Relaxed structures: Zr3S4Se2

One point defect at a time was put into Zr3S4Se2: S vacancy (site 1 of 2); Zr vacancy (next to 6 S). The perfect cell has 36 atoms. Its lattice was held, and the atoms relaxed.

A neutral S vacancy (site 1 of 2) in Zr3S4Se2 (P-3m1), 36-atom cell, spin-polarized, relaxed in r2SCAN+D3(BJ):
{"group": "P3m1", "cell": {"a": 7.418, "c": 17.867}, "sites": [["S", "1a", 0, 0, 0.583], ["S", "1c", "2/3", "1/3", 0.083], ["S", "1c", "2/3", "1/3", 0.4169], ["S", "3d", 0.0019, 0.501, 0.5838], ["S", "3d", 0.166, 0.3319, 0.0771], ["S", "3d", 0.1666, 0.3333, 0.4169], ["S", "3d", 0.502, 0.0041, 0.919], ["Se", "1a", 0, 0, 0.2477], ["Se", "1c", "2/3", "1/3", 0.752], ["Se", "3d", 0.0003, 0.5002, 0.2477], ["Se", "3d", 0.1655, 0.331, 0.7531], ["Zr", "1b", "1/3", "2/3", 0.3388], ["Zr", "1b", "1/3", "2/3", 0.6635], ["Zr", "1b", "1/3", "2/3", 0.9969], ["Zr", "3d", 0.3333, 0.1666, 0.3387], ["Zr", "3d", 0.3336, 0.1668, 0.6611], ["Zr", "3d", 0.3444, 0.1722, 0.0023]]}

A neutral S vacancy (site 1 of 2) in Zr3S4Se2 (P-3m1), 36-atom cell, spin-polarized, relaxed in rVV10:
{"group": "P3m1", "cell": {"a": 7.479, "c": 17.857}, "sites": [["S", "1a", 0, 0, 0.5817], ["S", "1c", "2/3", "1/3", 0.085], ["S", "1c", "2/3", "1/3", 0.4179], ["S", "3d", 0.0024, 0.5012, 0.5828], ["S", "3d", 0.1654, 0.3308, 0.0776], ["S", "3d", 0.1666, 0.3332, 0.418], ["S", "3d", 0.5022, 0.0043, 0.9177], ["Se", "1a", 0, 0, 0.2458], ["Se", "1c", "2/3", "1/3", 0.7537], ["Se", "3d", 0.0005, 0.5002, 0.2458], ["Se", "3d", 0.1651, 0.3303, 0.7551], ["Zr", "1b", "1/3", "2/3", 0.3394], ["Zr", "1b", "1/3", "2/3", 0.6639], ["Zr", "1b", "1/3", "2/3", 0.9965], ["Zr", "3d", 0.3333, 0.1666, 0.3389], ["Zr", "3d", 0.3337, 0.1669, 0.6607], ["Zr", "3d", 0.3467, 0.1733, 0.0024]]}

A neutral Zr vacancy (next to 6 S) in Zr3S4Se2 (P-3m1), 36-atom cell, spin-polarized, relaxed in r2SCAN+D3(BJ):
{"group": "P-3m1", "cell": {"a": 7.418, "c": 17.867}, "sites": [["S", "2d", "1/3", "2/3", 0.0814], ["S", "2d", "1/3", "2/3", 0.4141], ["S", "6i", 0.167, 0.3341, 0.5858], ["S", "6i", 0.1687, 0.3374, 0.9222], ["Se", "2d", "1/3", "2/3", 0.7561], ["Se", "6i", 0.1665, 0.3329, 0.245], ["Zr", "2c", 0, 0, 0.336], ["Zr", "3e", 0, 0.5, 0], ["Zr", "6i", 0.0004, 0.5002, 0.3356]]}

A neutral Zr vacancy (next to 6 S) in Zr3S4Se2 (P-3m1), 36-atom cell, spin-polarized, relaxed in rVV10 (doubtful):
{"group": "P-3m1", "cell": {"a": 7.479, "c": 17.857}, "sites": [["S", "2d", "1/3", "2/3", 0.0829], ["S", "2d", "1/3", "2/3", 0.4154], ["S", "6i", 0.167, 0.334, 0.5845], ["S", "6i", 0.1703, 0.3406, 0.9211], ["Se", "2d", "1/3", "2/3", 0.758], ["Se", "6i", 0.1664, 0.3329, 0.243], ["Zr", "2c", 0, 0, 0.3364], ["Zr", "3e", 0, 0.5, 0], ["Zr", "6i", 0.0003, 0.5001, 0.336]]}
